Ag2TiSTe2 (Cmc21)

This crystal was derived from Ag2SnSeTe2 (Cmc21) by replacing Sn by Ti, then replacing Se by S.

Structure relaxed by r2SCAN in a DFT program. Relaxed separately: the hybrid HSE06, PBEsol and the machine-learned potential PET-MAD-S 1.6.

Computing times, on virtual CPUs of a shared AMD EPYC server
Method | k-points | One run
r2SCAN | 4×4×4 | 1.8 min on 1 CPU
PBEsol | 4×4×4 | 56 s on 1 CPU
HSE06 | 3×3×3 | 1.7 min on 2 CPUs
PET-MAD-S 1.6 | n/a | under 1 s on 1 CPU
One run is the wall time to compute the 12-atom cell from scratch, at fixed geometry with those k-points, plus any analysis of its bands, orbitals and charges, which differs between methods. Semilocal runs correct the energies, forces and stresses of HSE06 for a coarse k-mesh, and a single run's time leaves them out.

An atom moved by 1.3 Å as the cell relaxed, so its bonds may not be those that it was built with. Spin-orbit coupling is left out of the properties listed below, though the crystal holds Te. The formation energy's elemental references include the S8 molecule. The HSE06 k-mesh is coarse, which can put its gap about 0.05 eV off.

The crystal is orthorhombic (Cmc21). Its primitive cell in fractional coordinates:
a, b, c = 7.529, 7.529, 6.329 Å; α, β, γ = 90°, 90°, 53.75°
S 0.2459 0.7541 0.1854
S 0.7541 0.2459 0.6854
Ag 0.2349 0.0655 0.0189
Ag 0.7651 0.9345 0.5189
Ag 0.9345 0.7651 0.0189
Ag 0.0655 0.2349 0.5189
Ti 0.5535 0.4465 0.3912
Ti 0.4465 0.5535 0.8912
Te 0.4615 0.8356 0.6345
Te 0.5385 0.1644 0.1345
Te 0.1644 0.5385 0.6345
Te 0.8356 0.4615 0.1345

Ti has 2 S at 2.31 to 2.47 and 4 Te at 2.73 to 3.01 Å; Ag has 1 S at 2.53 and 3 Te at 2.80 to 2.89 Å.

At 0 K, r2SCAN finds a vibration that is very soft or unstable.

Method | Band gap (eV) | Formation energy (eV/atom) | Volume per atom (Å³) | Harmonic-mean hole mass (m_e)
r2SCAN | 0.26 | −0.558 | 24.11 | n/a
HSE06 | 0.47 | −0.572 | 24.16 | 0.27
PBEsol | 0.00 | −0.461 | 22.52 | n/a
PET-MAD-S 1.6 | n/a | −0.570 | 24.21 | n/a